Relaxed structures from a DFT study of Cr on Ti's site in TiO2 (I41/amd)

They can include metastable forms and reference structures, such as a clean host or a free molecule. Learned potentials proposed many of the starting structures, and made any amorphous part.

A periodic cell (CrO48Ti23, charge +2), relaxed in DD-RSH-CAM:
72
Lattice="0 0 9.58 -7.5551 7.5551 0 -9.4438 -1.8888 4.79" pbc="T T T"
Ti -3.865 2.841 1.17
Ti -7.547 6.522 1.223
O -5.657 2.836 1.599
O -9.432 6.639 1.634
O -3.719 2.829 3.095
O -7.531 2.815 3.151
O -11.322 6.581 3.166
O -7.557 6.57 3.176
Ti -5.664 -0.952 3.592
Ti -9.462 2.83 3.563
Ti -5.683 2.833 3.6
Ti -9.446 6.626 3.581
O -5.625 0.946 4.005
O -1.866 0.919 4.033
O -13.218 4.721 4.025
O -5.641 4.711 4.021
O -9.442 0.946 4.054
O -9.437 4.657 4.098
O -5.687 -0.937 5.56
O -9.452 -0.752 5.565
O -9.454 2.626 5.577
O -13.206 2.826 5.561
O -5.697 2.819 5.551
O -9.445 6.607 5.587
Ti -5.558 0.936 5.957
Cr -9.439 0.951 5.99
Ti -1.85 0.982 5.988
Ti -13.221 4.721 5.989
Ti -5.675 4.71 5.988
Ti -9.451 4.831 6.019
O -11.142 0.941 6.411
O -7.763 0.939 6.398
O -3.783 0.951 6.387
O -15.118 4.744 6.415
O -11.326 4.708 6.414
O -7.568 4.698 6.423
O -9.441 0.936 7.919
O -5.728 0.941 7.879
O -1.911 0.952 7.942
O -13.22 4.716 7.951
O -5.675 4.742 7.955
O -9.442 4.757 7.97
Ti -7.556 0.927 8.412
Ti -3.762 0.945 8.394
Ti -11.333 0.959 8.4
Ti -15.104 4.716 8.382
Ti -11.341 4.726 8.384
Ti -7.556 4.708 8.373
O -7.556 -0.95 8.818
O -11.321 2.835 8.817
O -3.809 2.83 8.797
O -7.567 2.855 8.822
O -11.354 6.62 8.811
O -7.554 6.668 8.878
O -11.325 0.944 10.337
O -7.568 0.945 10.336
O -3.759 0.955 10.341
O -15.124 4.713 10.353
O -11.33 4.729 10.353
O -7.559 4.731 10.375
Ti -7.525 -0.978 10.779
Ti -7.579 2.805 10.776
Ti -11.361 2.862 10.777
Ti -11.324 6.618 10.779
O -9.444 -0.927 11.218
O -5.66 -0.935 11.203
O -13.23 2.829 11.202
O -9.442 2.829 11.218
O -7.551 -0.944 12.739
O -11.336 2.825 12.737
Ti -9.431 -0.942 13.156
Ti -13.227 2.842 13.172

A periodic cell (CrO48Ti23, net moment 2 μB), relaxed in DD-RSH-CAM:
72
Lattice="0 0 9.58 -7.5551 7.5551 0 -9.4438 -1.8888 4.79" pbc="T T T"
Ti -3.764 2.831 1.173
Ti -7.559 6.641 1.207
O -5.679 2.84 1.628
O -9.447 6.613 1.631
O -7.555 2.825 3.168
O -3.782 2.828 3.167
O -11.326 6.595 3.164
O -7.558 6.593 3.174
Ti -5.661 -0.95 3.59
Ti -9.453 2.785 3.609
Ti -5.694 2.841 3.587
Ti -9.442 6.593 3.607
O -9.44 0.943 4.035
O -5.661 0.945 4.018
O -1.875 0.938 4.016
O -13.216 4.719 4.015
O -5.667 4.724 4.018
O -9.444 4.687 4.053
O -9.448 -0.895 5.597
O -5.654 -0.948 5.551
O -13.241 2.839 5.552
O -9.447 2.783 5.599
O -5.666 2.841 5.554
O -9.448 6.604 5.562
Ti -5.68 0.946 5.964
Ti -1.889 0.942 5.983
Ti -13.222 4.722 5.986
Ti -9.44 4.695 5.997
Ti -5.671 4.723 5.986
Cr -9.443 0.946 6.059
O -11.369 0.948 6.401
O -7.521 0.949 6.402
O -3.768 0.945 6.419
O -15.112 4.74 6.42
O -11.334 4.711 6.421
O -7.557 4.729 6.42
O -9.443 0.941 7.833
O -5.658 0.94 7.957
O -1.885 0.945 7.957
O -13.219 4.716 7.954
O -9.438 4.727 7.964
O -5.669 4.729 7.955
Ti -11.398 0.939 8.359
Ti -7.488 0.946 8.36
Ti -3.749 0.935 8.377
Ti -15.112 4.726 8.383
Ti -11.331 4.717 8.384
Ti -7.556 4.737 8.397
O -7.56 -0.936 8.801
O -11.319 2.82 8.802
O -7.555 2.837 8.806
O -3.775 2.83 8.808
O -11.322 6.604 8.806
O -7.55 6.641 8.843
O -11.348 0.942 10.332
O -7.552 0.949 10.331
O -3.785 0.939 10.343
O -15.115 4.731 10.346
O -11.336 4.715 10.347
O -7.561 4.73 10.352
Ti -7.558 -0.937 10.776
Ti -11.329 2.824 10.777
Ti -7.553 2.838 10.773
Ti -11.329 6.61 10.774
O -9.442 -0.924 11.221
O -5.666 -0.941 11.204
O -13.226 2.839 11.204
O -9.45 2.82 11.222
O -7.548 -0.942 12.743
O -11.336 2.818 12.744
Ti -9.433 -0.899 13.19
Ti -13.225 2.837 13.168

A periodic cell (CrO48Ti23, charge -1, net moment 3 μB), relaxed in DD-RSH-CAM:
72
Lattice="0 0 9.58 -7.5551 7.5551 0 -9.4438 -1.8888 4.79" pbc="T T T"
Ti -3.749 2.83 1.202
Ti -7.559 6.638 1.191
O -5.678 2.834 1.634
O -9.45 6.607 1.625
O -7.562 2.834 3.172
O -3.791 2.834 3.17
O -11.336 6.611 3.165
O -7.557 6.613 3.166
Ti -5.668 -0.942 3.591
Ti -9.443 2.814 3.617
Ti -5.669 2.833 3.586
Ti -9.443 6.613 3.599
O -9.442 0.944 4.003
O -5.668 0.945 4.019
O -1.892 0.951 4.014
O -13.218 4.722 4.019
O -9.445 4.734 4.015
O -5.667 4.725 4.021
O -9.446 -0.991 5.563
O -5.664 -0.95 5.554
O -13.232 2.837 5.556
O -5.664 2.84 5.56
O -9.447 2.878 5.564
O -9.443 6.623 5.551
Cr -9.444 0.944 5.988
Ti -5.693 0.949 5.994
Ti -1.892 0.941 5.987
Ti -13.221 4.722 5.988
Ti -9.441 4.693 5.982
Ti -5.668 4.721 5.989
O -11.378 0.947 6.411
O -7.509 0.946 6.412
O -3.763 0.95 6.423
O -15.105 4.718 6.42
O -11.336 4.733 6.42
O -7.548 4.733 6.415
O -9.444 0.942 7.974
O -5.655 0.936 7.96
O -1.884 0.936 7.959
O -13.222 4.718 7.957
O -9.443 4.711 7.956
O -5.664 4.712 7.955
Ti -11.315 0.943 8.358
Ti -7.573 0.943 8.36
Ti -3.775 0.943 8.375
Ti -15.112 4.724 8.383
Ti -11.33 4.717 8.383
Ti -7.555 4.718 8.389
O -7.549 -0.947 8.808
O -11.33 2.837 8.808
O -7.545 2.828 8.807
O -3.767 2.832 8.81
O -11.323 6.609 8.81
O -7.547 6.599 8.804
O -11.333 0.947 10.345
O -7.562 0.94 10.346
O -3.788 0.936 10.349
O -15.112 4.722 10.348
O -11.338 4.72 10.348
O -7.563 4.707 10.341
Ti -7.564 -0.935 10.778
Ti -11.322 2.823 10.778
Ti -7.551 2.836 10.778
Ti -11.331 6.612 10.778
O -9.439 -0.938 11.209
O -5.667 -0.942 11.206
O -13.219 2.838 11.207
O -9.447 2.833 11.209
O -7.553 -0.949 12.746
O -11.337 2.83 12.746
Ti -9.444 -0.929 13.195
Ti -13.218 2.83 13.172

A periodic cell (CrO48Ti23, charge +3, net moment 1 μB), relaxed in HSE06:
72
Lattice="0 0 9.58 -7.5551 7.5551 0 -9.4438 -1.8888 4.79" pbc="T T T"
Ti -3.948 2.869 1.156
Ti -7.515 6.619 1.243
O -5.689 2.885 1.587
O -9.415 6.68 1.617
O -3.741 2.85 3.105
O -7.552 2.813 3.174
O -11.297 6.624 3.183
O -7.53 6.582 3.172
Ti -5.636 -0.935 3.594
Ti -5.714 2.84 3.623
Ti -9.453 2.947 3.601
Ti -9.424 6.659 3.583
O -5.58 0.964 3.992
O -1.782 0.973 4.007
O -13.204 4.744 4.024
O -9.431 4.732 4.023
O -5.636 4.721 4.026
O -9.549 0.961 4.082
O -9.331 -0.871 5.586
O -5.705 -0.916 5.578
O -13.176 2.839 5.574
O -9.357 2.798 5.582
O -5.712 2.833 5.572
O -9.412 6.626 5.574
Cr -9.603 0.963 5.817
Ti -5.488 0.941 5.948
Ti -1.791 0.919 5.999
Ti -13.2 4.734 5.991
Ti -5.664 4.731 6.002
Ti -9.426 4.752 6.03
O -11.153 0.954 6.29
O -7.708 0.96 6.272
O -3.738 0.942 6.377
O -15.083 4.712 6.413
O -11.313 4.739 6.404
O -7.539 4.753 6.418
O -5.681 0.96 7.9
O -1.866 0.939 7.969
O -13.2 4.735 7.978
O -5.664 4.726 7.983
O -9.428 4.771 7.96
O -9.445 0.966 8.061
Ti -3.707 0.967 8.408
Ti -15.079 4.706 8.381
Ti -7.539 4.721 8.381
Ti -11.324 4.77 8.38
Ti -7.425 0.932 8.52
Ti -11.447 0.989 8.538
O -7.596 -0.923 8.777
O -11.261 2.845 8.797
O -7.63 2.839 8.784
O -3.799 2.847 8.783
O -11.327 6.639 8.808
O -7.531 6.64 8.821
O -11.419 0.964 10.378
O -7.456 0.961 10.366
O -3.753 0.979 10.352
O -15.097 4.744 10.364
O -11.309 4.745 10.365
O -7.563 4.74 10.369
Ti -7.5 -0.977 10.797
Ti -11.355 2.906 10.804
Ti -7.629 2.885 10.773
Ti -11.3 6.637 10.787
O -9.414 -0.888 11.206
O -5.64 -0.937 11.202
O -9.445 2.828 11.203
O -13.221 2.871 11.203
O -7.536 -0.907 12.755
O -11.321 2.864 12.759
Ti -9.394 -1.013 13.184
Ti -13.219 2.865 13.178

A periodic cell (CrO48Ti23, charge +1, net moment 1 μB), relaxed in HSE06:
72
Lattice="0 0 9.58 -7.5551 7.5551 0 -9.4438 -1.8888 4.79" pbc="T T T"
Ti -3.761 2.826 1.153
Ti -7.546 6.636 1.19
O -5.658 2.838 1.599
O -9.44 6.629 1.629
O -7.541 2.829 3.164
O -3.773 2.82 3.164
O -11.32 6.569 3.173
O -7.558 6.574 3.189
Ti -9.46 2.782 3.498
Ti -5.66 -0.96 3.586
Ti -5.7 2.842 3.591
Ti -9.437 6.596 3.573
O -5.645 0.939 4.007
O -1.869 0.92 4.015
O -9.437 0.976 3.979
O -13.225 4.716 4.005
O -5.651 4.718 4.009
O -9.435 4.645 4.105
O -5.642 -0.956 5.564
O -9.448 -0.814 5.6
O -13.228 2.829 5.562
O -5.697 2.829 5.561
O -9.451 6.616 5.6
O -9.442 2.612 5.72
Ti -5.665 0.933 5.949
Ti -1.882 1.008 5.996
Ti -13.22 4.718 5.989
Ti -5.69 4.717 5.983
Ti -9.441 4.853 6.005
Cr -9.428 1.012 6.103
O -11.32 0.906 6.395
O -7.566 0.902 6.393
O -3.779 0.951 6.401
O -11.318 4.681 6.405
O -7.57 4.702 6.411
O -15.114 4.759 6.406
O -9.439 0.924 7.864
O -5.67 0.94 7.955
O -1.891 0.956 7.966
O -13.221 4.71 7.957
O -5.679 4.736 7.962
O -9.439 4.754 7.989
Ti -11.416 0.928 8.359
Ti -7.471 0.931 8.379
Ti -3.743 0.924 8.371
Ti -15.115 4.724 8.382
Ti -11.332 4.705 8.375
Ti -7.564 4.743 8.411
O -7.562 -0.942 8.8
O -11.312 2.814 8.788
O -7.559 2.842 8.799
O -3.781 2.828 8.797
O -11.333 6.604 8.794
O -7.549 6.662 8.849
O -11.347 0.944 10.346
O -7.552 0.95 10.347
O -3.785 0.933 10.351
O -15.134 4.723 10.36
O -11.341 4.712 10.353
O -7.556 4.746 10.37
Ti -7.566 -0.954 10.783
Ti -7.512 2.826 10.755
Ti -11.373 2.855 10.767
Ti -11.344 6.617 10.771
O -9.444 -0.912 11.209
O -5.665 -0.943 11.193
O -13.236 2.828 11.183
O -9.445 2.83 11.203
O -11.347 2.835 12.74
O -7.548 -0.942 12.756
Ti -9.423 -0.866 13.197
Ti -13.242 2.841 13.169

A periodic cell (CrO48Ti23, charge +3, net moment 1 μB), relaxed in DD-RSH-CAM:
72
Lattice="0 0 9.58 -7.5551 7.5551 0 -9.4438 -1.8888 4.79" pbc="T T T"
Ti -3.977 2.864 1.146
Ti -7.538 6.489 1.246
O -5.706 2.857 1.617
O -9.41 6.67 1.64
O -3.686 2.86 3.08
O -7.538 2.815 3.179
O -11.295 6.601 3.171
O -7.54 6.553 3.193
Ti -5.626 -0.94 3.59
Ti -9.442 2.861 3.632
Ti -5.703 2.861 3.629
Ti -9.42 6.631 3.606
O -5.539 0.97 4
O -1.806 0.951 4.033
O -13.189 4.746 4.031
O -5.623 4.729 4.032
O -9.431 0.946 4.125
O -9.428 4.685 4.081
O -5.678 -0.911 5.564
O -9.422 2.719 5.605
O -13.236 2.849 5.565
O -5.685 2.84 5.564
O -9.428 6.613 5.586
O -9.411 -0.71 5.696
Ti -5.494 0.946 5.919
Cr -9.688 0.915 5.984
Ti -1.831 0.919 5.999
Ti -13.214 4.735 5.998
Ti -9.444 4.747 6.025
Ti -5.658 4.741 6
O -11.254 0.974 6.141
O -7.553 0.97 6.24
O -3.722 0.951 6.417
O -11.317 4.724 6.424
O -7.547 4.733 6.432
O -15.107 4.759 6.424
O -9.457 1.005 7.717
O -5.679 0.958 7.915
O -1.863 0.981 7.976
O -13.206 4.742 7.96
O -9.426 4.777 7.97
O -5.666 4.771 7.964
Ti -7.44 0.957 8.425
Ti -3.71 0.965 8.415
Ti -15.091 4.735 8.38
Ti -7.542 4.739 8.366
Ti -11.326 4.761 8.385
Ti -11.384 0.991 8.51
O -7.571 -0.909 8.786
O -11.286 2.85 8.819
O -7.577 2.858 8.801
O -3.83 2.853 8.798
O -11.315 6.636 8.823
O -7.527 6.708 8.91
O -11.359 0.958 10.338
O -7.531 0.962 10.313
O -3.761 0.978 10.353
O -15.098 4.749 10.353
O -11.31 4.744 10.368
O -7.566 4.724 10.377
Ti -7.485 -0.969 10.778
Ti -7.632 2.816 10.781
Ti -11.351 2.909 10.806
Ti -11.292 6.64 10.788
O -9.415 -0.913 11.243
O -5.64 -0.919 11.2
O -9.44 2.823 11.234
O -13.212 2.861 11.211
O -7.521 -0.908 12.741
O -11.32 2.832 12.761
Ti -9.386 -0.922 13.137
Ti -13.214 2.87 13.18

A periodic cell (CrO48Ti23, charge +1, net moment 1 μB), relaxed in DD-RSH-CAM:
72
Lattice="0 0 9.58 -7.5551 7.5551 0 -9.4438 -1.8888 4.79" pbc="T T T"
Ti -3.764 2.833 1.156
Ti -7.546 6.59 1.182
O -5.667 2.833 1.61
O -9.442 6.6 1.634
O -7.55 2.829 3.154
O -3.791 2.83 3.16
O -11.323 6.582 3.163
O -7.56 6.59 3.176
Ti -9.458 2.791 3.474
Ti -5.662 -0.953 3.59
Ti -5.695 2.84 3.589
Ti -9.438 6.618 3.563
O -5.654 0.942 4.017
O -1.894 0.934 4.014
O -13.228 4.719 4.012
O -5.666 4.723 4.013
O -9.437 0.992 4.053
O -9.443 4.649 4.114
O -13.234 2.836 5.546
O -5.681 2.836 5.546
O -5.641 -0.953 5.553
O -9.448 -0.898 5.59
O -9.439 6.641 5.581
O -9.442 2.71 5.799
Ti -5.662 0.939 5.958
Ti -1.886 1.017 5.996
Ti -13.228 4.718 5.985
Ti -5.681 4.717 5.973
Ti -9.446 4.888 6.014
Cr -9.434 0.85 6.121
O -11.356 0.95 6.409
O -7.522 0.935 6.415
O -3.767 0.955 6.416
O -15.113 4.732 6.417
O -11.317 4.684 6.407
O -7.574 4.692 6.413
O -9.441 0.859 7.862
O -13.216 4.716 7.944
O -5.676 4.727 7.942
O -5.649 0.94 7.96
O -1.878 0.969 7.959
O -9.442 4.779 7.98
Ti -11.424 0.936 8.349
Ti -7.458 0.928 8.365
Ti -3.743 0.934 8.377
Ti -15.114 4.725 8.379
Ti -11.334 4.717 8.377
Ti -7.563 4.735 8.389
O -7.539 -0.943 8.809
O -11.307 2.816 8.791
O -7.568 2.832 8.799
O -3.777 2.833 8.804
O -11.328 6.607 8.808
O -7.541 6.642 8.838
O -11.352 0.95 10.335
O -7.543 0.946 10.339
O -3.776 0.937 10.344
O -11.344 4.712 10.34
O -15.139 4.727 10.35
O -7.559 4.727 10.35
Ti -7.508 2.808 10.75
Ti -7.558 -0.954 10.783
Ti -11.38 2.853 10.758
Ti -11.343 6.617 10.772
O -9.442 -0.897 11.226
O -5.665 -0.946 11.204
O -13.237 2.838 11.187
O -9.45 2.82 11.206
O -7.551 -0.93 12.749
O -11.347 2.836 12.728
Ti -9.424 -0.872 13.194
Ti -13.244 2.842 13.167
